Trigonal V2PdCuS4 from first principles

This crystal was built from V2PdAuS4 (P-3m1) by replacing Au by Cu.

How was it computed?
We optimised the atoms and lattice with plane-wave r2SCAN in our DFT code, keeping the symmetry. We then ran the hybrid HSE06 (our DFT code) on the result. For comparison we relaxed it with PBEsol (our DFT code) and the machine-learned potential PET-MAD-S 1.6.

Computing times, on virtual CPUs of a shared AMD EPYC server
Method | k-points | One run
r2SCAN (our DFT code) | 15×15×3 | 58 s on 1 CPU
PBEsol (our DFT code) | 15×15×3 | 37 s on 1 CPU
TM (VASP) | 15×15×3 | not given
r2SCAN+SOC (our DFT code) | 15×15×3 | 96 s on 4 CPUs
HSE06 (our DFT code) | 12×12×3 | 34 s on 8 CPUs
PET-MAD-S 1.6 | n/a | under 1 s on 1 CPU
PBEsol+DMFT (w2dynamics) | 12×12×2 | not given
One run is the wall time to compute the 8-atom cell from scratch, at fixed geometry with those k-points, plus any analysis of its bands, orbitals and charges, which differs between methods. DMFT's k-points and times are for primitive cells, which can have fewer atoms, and one run covers its bands and all the iterations of its loop.

The formation energy's elemental references include the S8 molecule. HSE06 tends to make a metal's bands too wide and its moments too large, so a GGA is often nearer to measurement. The density of states is a broadened average over interpolated bands, and can be 20% or more from the value at the Fermi level itself.

Where are the atoms?
The crystal is trigonal, P-3m1 (No. 164), with a = 3.166 Å, c = 14.677 Å. Its sites are S 2c (0, 0, 0.1558), 2c (0, 0, 0.3534); V 2d (1/3, 2/3, 0.2545); Pd 1a (0, 0, 0); Cu 1b (0, 0, 1/2).

What does the calculation predict?
Property | r2SCAN | HSE06 | PBEsol | PET-MAD-S 1.6
Formation energy (eV/atom) | −0.825 | n/a | −0.795 | −0.823
Volume per atom (Å³) | 15.93 | n/a | 15.23 | 15.99
Bulk modulus (GPa) | n/a | n/a | 122 | 109
Density of states at E_F (states/eV per atom) | 0.40 | 0.21 | 0.37 | n/a
Shear modulus (GPa) | n/a | n/a | 54 | 45
Debye temperature from elasticity (K) | n/a | n/a | 421 | 388
Highest phonon at Γ (cm⁻¹) | n/a | n/a | 539 | 496

It has no band gap in r2SCAN, and the states at the Fermi level are mainly V d and Pd d. It has none in HSE06 either. Dynamical mean-field theory (PBEsol+DMFT in w2dynamics; U = 5.1 eV and J = 0.7 eV on Pd d; U = 4.9 eV and J = 0.64 eV on V d; a static U of 3 eV on S p) describes the paramagnet at 600 K. Such results depend on U and J, and some true Mott insulators stay metals. The paramagnet is a Fermi liquid. It has a mass enhancement of 1.3 and no large unscreened d moment.

What is known of its stability?
At 0 K, PBEsol finds an imaginary vibration in a supercell of 400 atoms, which may only come from too few k-points.